Relaxed structures: SnGeSi2O8

One point defect at a time was put into SnGeSi2O8: O vacancy (site 1 of 4); Si vacancy (site 1 of 2); Si vacancy (site 2 of 2). The perfect cell has 24 atoms. Its lattice was held, and the atoms relaxed.

SnGeSi2O8 (P2), relaxed in HSE06 (our DFT code):
{"group": "P2", "cell": {"a": 4.315, "b": 5.26, "c": 4.746, "beta": 91.46}, "sites": [["Ge", "1a", 0, 0.8387, 0], ["O", "2e", 0.1967, 0.1083, 0.1935], ["O", "2e", 0.2451, 0.8856, 0.6648], ["O", "2e", 0.2573, 0.3875, 0.6398], ["O", "2e", 0.275, 0.6283, 0.1865], ["Si", "1b", 0, 0.151, 0.5], ["Si", "1d", 0.5, 0.663, 0.5], ["Sn", "1c", 0.5, 0.328, 0]]}

SnGeSi2O8 (P2), relaxed in r2SCAN (our DFT code):
{"group": "P2", "cell": {"a": 4.321, "b": 5.271, "c": 4.757, "beta": 91.48}, "sites": [["Ge", "1a", 0, 0.8384, 0], ["O", "2e", 0.1966, 0.108, 0.1941], ["O", "2e", 0.246, 0.8857, 0.665], ["O", "2e", 0.2568, 0.3877, 0.6398], ["O", "2e", 0.2744, 0.6278, 0.1867], ["Si", "1b", 0, 0.152, 0.5], ["Si", "1d", 0.5, 0.6636, 0.5], ["Sn", "1c", 0.5, 0.3275, 0]]}

SnGeSi2O8 (P2), relaxed in vdW-DF3-opt2 (Quantum ESPRESSO):
{"group": "P2", "cell": {"a": 4.347, "b": 5.311, "c": 4.801, "beta": 91.55}, "sites": [["Ge", "1a", 0, 0.8373, 0], ["O", "2e", 0.1971, 0.1072, 0.1948], ["O", "2e", 0.247, 0.8872, 0.6647], ["O", "2e", 0.2559, 0.3891, 0.64], ["O", "2e", 0.2741, 0.6264, 0.1875], ["Si", "1b", 0, 0.1522, 0.5], ["Si", "1d", 0.5, 0.6643, 0.5], ["Sn", "1c", 0.5, 0.3265, 0]]}

A neutral O vacancy (site 1 of 4) in SnGeSi2O8 (P2), 24-atom cell, relaxed in HSE06 (our DFT code):
23
Lattice="-4.2536 0 -4.691 4.3748 0 -4.8001 4.3142 -5.2603 -0.0545" pbc="T T T"
O 1.359 -1.934 -8.642
O 3.342 -3.23 -7.796
Si 4.431 -4.494 -7.144
Si 2.244 -1.714 -7.118
O 1.186 -3.183 -6.471
O 1.14 -0.574 -6.378
O 3.542 -4.674 -5.705
O 3.213 -1.933 -5.653
Sn 6.537 -3.575 -4.774
Sn 2.231 -3.532 -4.788
Ge -0.187 -1.096 -4.841
Ge 4.402 -0.844 -4.798
O 5.188 -4.704 -3.894
O 1.232 -1.967 -3.914
O 0.914 -4.685 -3.831
O 3.3 -0.623 -3.176
O -1.026 -0.568 -3.07
O 3.241 -3.161 -3.043
Si 4.335 -4.435 -2.473
Si 2.085 -1.768 -2.511
O 1.196 -3.175 -1.692
O 1.156 -0.639 -1.571
O 3.53 -4.653 -0.956

A neutral O vacancy (site 1 of 4) in SnGeSi2O8 (P2), 24-atom cell, relaxed in PBEsol (our DFT code):
23
Lattice="-4.2655 0 -4.7158 4.3955 0 -4.8331 4.3305 -5.279 -0.0587" pbc="T T T"
O 1.371 -1.947 -8.697
O 3.361 -3.228 -7.847
Si 4.453 -4.507 -7.192
Si 2.261 -1.723 -7.165
O 1.191 -3.185 -6.51
O 1.155 -0.57 -6.415
O 3.557 -4.691 -5.75
O 3.234 -1.948 -5.694
Ge -0.18 -1.105 -4.874
Sn 6.561 -3.599 -4.81
Sn 2.245 -3.549 -4.815
Ge 4.421 -0.85 -4.83
O 0.92 -4.704 -3.85
O 5.207 -4.737 -3.926
O 1.244 -1.981 -3.932
O 3.312 -0.611 -3.199
O 3.266 -3.167 -3.061
O -1.034 -0.565 -3.089
Si 4.358 -4.457 -2.491
Si 2.103 -1.774 -2.52
O 1.193 -3.179 -1.703
O 1.161 -0.627 -1.583
O 3.543 -4.673 -0.97

A neutral O vacancy (site 1 of 4) in SnGeSi2O8 (P2), 24-atom cell, relaxed in r2SCAN (our DFT code):
23
Lattice="-4.2592 0 -4.7009 4.3826 0 -4.8121 4.3209 -5.2711 -0.0556" pbc="T T T"
O 1.358 -1.94 -8.659
O 3.349 -3.236 -7.811
Si 4.44 -4.5 -7.16
Si 2.25 -1.716 -7.135
O 1.186 -3.189 -6.485
O 1.147 -0.574 -6.391
O 3.549 -4.687 -5.721
O 3.221 -1.94 -5.668
Ge -0.182 -1.098 -4.851
Sn 6.552 -3.579 -4.79
Sn 2.236 -3.543 -4.799
Ge 4.409 -0.847 -4.81
O 5.198 -4.713 -3.903
O 1.234 -1.972 -3.921
O 0.914 -4.695 -3.838
O 3.302 -0.622 -3.185
O 3.249 -3.168 -3.051
O -1.029 -0.569 -3.079
Si 4.343 -4.438 -2.482
Si 2.088 -1.768 -2.516
O 1.191 -3.183 -1.698
O 1.161 -0.642 -1.572
O 3.535 -4.666 -0.965

A neutral O vacancy (site 1 of 4) in SnGeSi2O8 (P2), 24-atom cell, relaxed in vdW-DF3-opt2 (Quantum ESPRESSO):
23
Lattice="-4.2818 0 -4.7417 4.4115 0 -4.8589 4.3467 -5.3112 -0.0586" pbc="T T T"
O 1.382 -1.962 -8.744
O 3.382 -3.251 -7.896
Si 4.473 -4.532 -7.231
Si 2.267 -1.717 -7.201
O 1.19 -3.198 -6.546
O 1.165 -0.564 -6.452
O 3.578 -4.71 -5.782
O 3.248 -1.959 -5.728
Ge -0.203 -1.134 -4.907
Ge 4.444 -0.861 -4.858
Sn 2.253 -3.572 -4.848
Sn 6.572 -3.645 -4.825
O 1.246 -1.997 -3.958
O 5.222 -4.773 -3.932
O 0.929 -4.737 -3.871
O 3.321 -0.618 -3.214
O 3.278 -3.183 -3.082
O -1.041 -0.564 -3.095
Si 4.362 -4.471 -2.506
Si 2.098 -1.777 -2.546
O 1.206 -3.194 -1.709
O 1.181 -0.636 -1.584
O 3.561 -4.696 -0.971

A neutral Si vacancy (site 1 of 2) in SnGeSi2O8 (P2), 24-atom cell, spin-polarized, relaxed in HSE06 (our DFT code):
23
Lattice="-4.2536 0 -4.691 4.3748 0 -4.8001 4.3142 -5.2603 -0.0545" pbc="T T T"
O 1.334 -1.871 -8.661
O 3.141 -3.27 -7.763
Si 4.392 -4.492 -7.138
Si 2.248 -1.717 -7.146
O 1.355 -3.27 -6.528
O 5.295 -3.299 -6.5
O 1.074 -0.622 -6.431
O 3.389 -4.768 -5.684
O 3.162 -1.871 -5.63
O -0.808 -2.106 -5.48
Sn 6.462 -3.416 -4.994
Ge 4.375 -0.759 -4.8
Ge 0.061 -0.769 -4.746
Sn 2.287 -3.416 -4.606
O 0.929 -2.106 -4.011
O 5.361 -4.768 -3.916
O 0.913 -4.645 -3.842
O 3.334 -0.563 -3.204
O 3.454 -3.299 -3.1
O -0.953 -0.622 -3.06
Si 4.358 -4.492 -2.463
O 1.041 -0.563 -1.596
O 3.461 -4.645 -0.958

A neutral Si vacancy (site 1 of 2) in SnGeSi2O8 (P2), 24-atom cell, spin-polarized, relaxed in PBEsol (our DFT code):
23
Lattice="-4.2655 0 -4.7158 4.3955 0 -4.8331 4.3305 -5.279 -0.0587" pbc="T T T"
O 1.328 -1.908 -8.698
O 3.24 -3.232 -7.876
Si 4.352 -4.56 -7.253
Si 2.263 -1.79 -7.191
O 5.267 -3.353 -6.516
O 1.285 -3.232 -6.506
O 1.113 -0.635 -6.446
O 3.441 -4.778 -5.741
O -0.925 -2.044 -5.651
O 3.198 -1.908 -5.684
Sn 6.503 -3.43 -4.995
Ge 0.065 -0.849 -4.774
Ge 4.395 -0.754 -4.833
Sn 2.288 -3.43 -4.671
O 5.35 -4.778 -3.926
O 1.055 -2.044 -3.898
O 0.96 -4.641 -3.844
O 3.355 -0.507 -3.314
O 3.524 -3.353 -3.15
O -0.983 -0.635 -3.103
Si 4.439 -4.56 -2.414
O 1.041 -0.507 -1.519
O 3.436 -4.641 -0.989

A neutral Si vacancy (site 1 of 2) in SnGeSi2O8 (P2), 24-atom cell, spin-polarized, relaxed in r2SCAN (our DFT code):
23
Lattice="-4.2592 0 -4.7009 4.3826 0 -4.8121 4.3209 -5.2711 -0.0556" pbc="T T T"
O 1.333 -1.89 -8.676
O 3.202 -3.253 -7.824
Si 4.374 -4.514 -7.197
Si 2.253 -1.761 -7.163
O 1.304 -3.253 -6.501
O 5.294 -3.332 -6.511
O 1.086 -0.631 -6.441
O 3.402 -4.772 -5.71
O 3.173 -1.89 -5.649
O -0.841 -2.08 -5.549
Sn 6.479 -3.421 -4.995
Ge 0.062 -0.785 -4.757
Ge 4.383 -0.759 -4.812
Sn 2.286 -3.421 -4.629
O 0.964 -2.08 -3.964
O 5.363 -4.772 -3.914
O 0.938 -4.65 -3.852
O 3.35 -0.542 -3.242
O 3.471 -3.332 -3.113
O -0.963 -0.631 -3.072
Si 4.391 -4.514 -2.427
O 1.032 -0.542 -1.57
O 3.444 -4.65 -0.96

A neutral Si vacancy (site 2 of 2) in SnGeSi2O8 (P2), 24-atom cell, spin-polarized, relaxed in HSE06 (our DFT code):
23
Lattice="-4.2536 0 -4.691 4.3748 0 -4.8001 4.3142 -5.2603 -0.0545" pbc="T T T"
O 1.269 -1.914 -8.614
O 3.168 -3.106 -7.751
Si 2.299 -1.699 -7.143
O 1.275 -3.317 -6.561
O 1.325 -0.692 -6.29
O 3.564 -4.692 -5.672
O 3.328 -2.033 -5.637
O -1.088 -1.914 -5.622
Ge 0.191 -0.873 -4.942
Sn 2.218 -3.525 -4.773
Sn 6.532 -3.476 -4.827
Ge 4.244 -0.873 -4.603
O 5.112 -4.636 -4.023
O 0.872 -4.692 -3.874
O 1.107 -2.033 -3.909
O 3.11 -0.692 -3.256
O -1.021 -0.574 -3.078
O 3.16 -3.317 -2.984
Si 4.345 -4.589 -2.427
Si 2.136 -1.699 -2.402
O 1.268 -3.106 -1.795
O 1.081 -0.574 -1.667
O 3.577 -4.636 -0.832

A neutral Si vacancy (site 2 of 2) in SnGeSi2O8 (P2), 24-atom cell, spin-polarized, relaxed in PBEsol (our DFT code):
23
Lattice="-4.2655 0 -4.7158 4.3955 0 -4.8331 4.3305 -5.279 -0.0587" pbc="T T T"
O 1.263 -1.932 -8.643
O 3.248 -3.079 -7.856
Si 2.323 -1.757 -7.2
O 1.255 -3.297 -6.579
O 1.376 -0.7 -6.3
O 3.559 -4.732 -5.786
O 3.336 -2.041 -5.675
O -1.068 -1.932 -5.68
Ge 0.155 -0.827 -4.957
Sn 6.561 -3.483 -4.862
Sn 2.23 -3.629 -4.804
Ge 4.305 -0.827 -4.651
O 5.175 -4.665 -4.003
O 1.125 -2.041 -3.932
O 0.902 -4.732 -3.822
O 3.085 -0.7 -3.308
O -1.019 -0.564 -3.111
O 3.206 -3.297 -3.028
Si 4.363 -4.567 -2.446
Si 2.137 -1.757 -2.407
O 1.212 -3.079 -1.751
O 1.084 -0.564 -1.664
O 3.551 -4.665 -0.889

A neutral Si vacancy (site 2 of 2) in SnGeSi2O8 (P2), 24-atom cell, spin-polarized, relaxed in r2SCAN (our DFT code):
23
Lattice="-4.2592 0 -4.7009 4.3826 0 -4.8121 4.3209 -5.2711 -0.0556" pbc="T T T"
O 1.266 -1.921 -8.626
O 3.197 -3.096 -7.787
Si 2.312 -1.715 -7.165
O 1.262 -3.315 -6.568
O 1.342 -0.692 -6.306
O 3.56 -4.714 -5.714
O 3.336 -2.039 -5.644
O -1.081 -1.921 -5.644
Ge 0.186 -0.86 -4.963
Sn 2.222 -3.562 -4.784
Sn 6.543 -3.477 -4.84
Ge 4.258 -0.86 -4.606
O 5.134 -4.653 -4.02
O 0.884 -4.714 -3.855
O 1.108 -2.039 -3.925
O 3.102 -0.692 -3.263
O -1.024 -0.57 -3.085
O 3.182 -3.315 -3
Si 4.352 -4.591 -2.434
Si 2.132 -1.715 -2.404
O 1.247 -3.096 -1.782
O 1.085 -0.57 -1.671
O 3.569 -4.653 -0.848
